Relaxed structures: ZrTeS4

In a sheet of ZrTeS4, one Te atom in 6 was replaced by Nb or Sb. All runs used one cell of 36 atoms, in which the atoms and the in-plane lattice relaxed.

A sheet of ZrTeS4, relaxed in r2SCAN:
36
Lattice="11.2246 6.5908 0 -11.2246 6.5908 0 0 0 15.996" pbc="T T F"
S -7.483 4.465 6.526
S -3.742 4.465 6.526
S 0 4.465 6.526
S 3.742 4.465 6.526
S 7.483 4.465 6.526
S 0 11.055 6.526
S -9.354 7.667 6.573
S -5.612 7.667 6.573
S -1.871 7.667 6.573
S 1.871 7.667 6.573
S 5.612 7.667 6.573
S 9.354 7.667 6.573
Zr 0 0 7.998
Te -5.612 3.295 7.998
Te -1.871 3.295 7.998
Te 1.871 3.295 7.998
Te 5.612 3.295 7.998
Zr -7.483 6.591 7.998
Zr -3.742 6.591 7.998
Zr 0 6.591 7.998
Zr 3.742 6.591 7.998
Zr 7.483 6.591 7.998
Te -1.871 9.886 7.998
Te 1.871 9.886 7.998
S -9.354 5.515 9.423
S -5.612 5.515 9.423
S -1.871 5.515 9.423
S 1.871 5.515 9.423
S 5.612 5.515 9.423
S 9.354 5.515 9.423
S 0 2.126 9.47
S -7.483 8.717 9.47
S -3.742 8.717 9.47
S 0 8.717 9.47
S 3.742 8.717 9.47
S 7.483 8.717 9.47

A sheet of ZrTeS4, relaxed in PBEsol:
36
Lattice="11.0872 6.5269 0 -11.0872 6.5269 0 0 0 15.996" pbc="T T F"
S -7.391 4.426 6.524
S -3.696 4.426 6.524
S 0 4.426 6.524
S 3.696 4.426 6.524
S 7.391 4.426 6.524
S 0 10.953 6.524
S -9.239 7.593 6.572
S -5.544 7.593 6.572
S -1.848 7.593 6.572
S 1.848 7.593 6.572
S 5.544 7.593 6.572
S 9.239 7.593 6.572
Zr 0 0 7.998
Te -5.544 3.263 7.998
Te -1.848 3.263 7.998
Te 1.848 3.263 7.998
Te 5.544 3.263 7.998
Zr -7.391 6.527 7.998
Zr -3.696 6.527 7.998
Zr 0 6.527 7.998
Zr 3.696 6.527 7.998
Zr 7.391 6.527 7.998
Te -1.848 9.79 7.998
Te 1.848 9.79 7.998
S -9.239 5.461 9.424
S -5.544 5.461 9.424
S -1.848 5.461 9.424
S 1.848 5.461 9.424
S 5.544 5.461 9.424
S 9.239 5.461 9.424
S 0 2.101 9.472
S -7.391 8.628 9.472
S -3.696 8.628 9.472
S 0 8.628 9.472
S 3.696 8.628 9.472
S 7.391 8.628 9.472

Nb substituting for Te in a sheet of ZrTeS4, 1 in 6, spin-polarized, relaxed in r2SCAN:
36
Lattice="11.191 6.5095 0 -11.191 6.5095 0 0 0 15.996" pbc="T T F"
S -7.468 4.421 6.517
S -3.718 4.393 6.522
S 7.449 4.393 6.522
S -5.578 7.58 6.544
S 9.308 7.58 6.544
S 0.007 10.93 6.517
S 1.865 1.159 6.552
S 0.092 4.31 6.567
S 3.638 4.31 6.567
S -1.832 7.541 6.587
S 1.865 7.531 6.595
S 5.563 7.541 6.587
Zr 0.027 0.097 7.977
Te -1.908 3.255 7.998
Nb 1.865 3.255 7.998
Zr 0.027 6.412 8.019
Zr 3.703 6.412 8.019
Zr -3.73 6.509 7.998
Zr 7.461 6.509 7.998
Zr -7.488 6.607 7.977
Te -5.553 9.764 7.998
Te -1.801 9.764 7.998
Te 1.865 9.764 7.998
Te 5.531 9.764 7.998
S 0.092 2.2 9.429
S 3.638 2.2 9.429
S 1.865 5.35 9.444
S -9.326 5.488 9.401
S -5.628 5.478 9.409
S 9.359 5.478 9.409
S -1.883 5.439 9.452
S 5.613 5.439 9.452
S -3.742 8.626 9.474
S 0.007 8.598 9.479
S 3.723 8.598 9.479
S 7.473 8.626 9.474

Nb substituting for Te in a sheet of ZrTeS4, 1 in 6, spin-polarized, relaxed in PBEsol:
36
Lattice="11.0464 6.4287 0 -11.0464 6.4287 0 0 0 15.996" pbc="T T F"
S -3.684 4.342 6.516
S 7.366 4.342 6.516
S -7.376 4.39 6.519
S -5.507 7.484 6.539
S 9.189 7.484 6.539
S 0.012 10.818 6.519
S 1.841 1.17 6.554
S 0.093 4.233 6.561
S 3.589 4.233 6.561
S -1.805 7.444 6.582
S 1.841 7.435 6.583
S 5.487 7.444 6.582
Zr 0.029 0.105 7.988
Te -1.882 3.214 7.998
Nb 1.841 3.214 7.998
Zr 0.029 6.324 8.008
Zr 3.653 6.324 8.008
Zr -3.682 6.429 7.998
Zr 7.364 6.429 7.998
Zr -7.394 6.533 7.988
Te -5.482 9.643 7.998
Te -1.782 9.643 7.998
Te 1.841 9.643 7.998
Te 5.464 9.643 7.998
S 0.093 2.196 9.435
S 3.589 2.196 9.435
S 1.841 5.259 9.442
S -9.205 5.423 9.413
S -5.559 5.413 9.414
S 9.241 5.413 9.414
S -1.858 5.373 9.457
S 5.54 5.373 9.457
S -3.68 8.515 9.48
S 0.012 8.468 9.478
S 3.67 8.468 9.478
S 7.362 8.515 9.48

Sb substituting for Te in a sheet of ZrTeS4, 1 in 6, relaxed in r2SCAN:
36
Lattice="11.2175 6.5763 0 -11.2175 6.5763 0 0 0 15.996" pbc="T T F"
S 0.005 4.45 6.541
S 3.734 4.45 6.541
S -7.472 4.453 6.521
S -3.754 4.455 6.524
S 7.493 4.455 6.524
S -0.006 11.029 6.521
S 1.87 1.098 6.571
S -1.859 7.65 6.58
S 1.87 7.641 6.582
S 5.598 7.649 6.58
S -5.604 7.652 6.567
S 9.343 7.652 6.567
Te -5.59 3.288 7.998
Te -1.838 3.288 7.998
Sb 1.87 3.288 7.998
Te 5.578 3.288 7.998
Zr -11.213 6.573 7.974
Zr -7.483 6.573 7.974
Zr -3.739 6.576 7.998
Zr 0.005 6.58 8.022
Zr 3.734 6.58 8.022
Zr 7.478 6.576 7.998
Te -1.889 9.864 7.998
Te 1.87 9.864 7.998
S -9.348 5.512 9.414
S -5.62 5.503 9.416
S -1.874 5.5 9.429
S 1.87 5.478 9.425
S 5.613 5.5 9.429
S 9.359 5.503 9.416
S 0.005 2.127 9.455
S -7.484 8.703 9.455
S -3.724 8.698 9.472
S -0.006 8.7 9.475
S 3.746 8.7 9.475
S 7.464 8.698 9.472

Sb substituting for Te in a sheet of ZrTeS4, 1 in 6, relaxed in PBEsol:
36
Lattice="11.0729 6.5146 0 -11.0729 6.5146 0 0 0 15.996" pbc="T T F"
S -7.372 4.414 6.52
S -3.699 4.417 6.522
S 0.004 4.42 6.535
S 3.687 4.42 6.535
S 7.39 4.417 6.522
S -0.01 10.928 6.52
S -9.227 7.596 6.567
S -5.531 7.581 6.565
S -1.834 7.581 6.578
S 1.845 7.573 6.578
S 5.525 7.581 6.578
S 9.221 7.581 6.565
Te -5.526 3.257 7.998
Te -1.824 3.257 7.998
Sb 1.845 3.257 7.998
Te 5.515 3.257 7.998
Zr -11.068 6.516 7.979
Zr -7.387 6.516 7.979
Zr -3.691 6.515 7.998
Zr 0.005 6.513 8.017
Zr 3.686 6.513 8.017
Zr 7.382 6.515 7.998
Te -1.856 9.772 7.998
Te 1.845 9.772 7.998
S -5.548 5.448 9.418
S -1.851 5.448 9.431
S 1.845 5.433 9.429
S 5.542 5.448 9.431
S 9.239 5.448 9.418
S -9.227 5.457 9.418
S 0.004 2.095 9.461
S -7.386 8.609 9.461
S -3.683 8.612 9.474
S -0.01 8.615 9.476
S 3.701 8.615 9.476
S 7.374 8.612 9.474
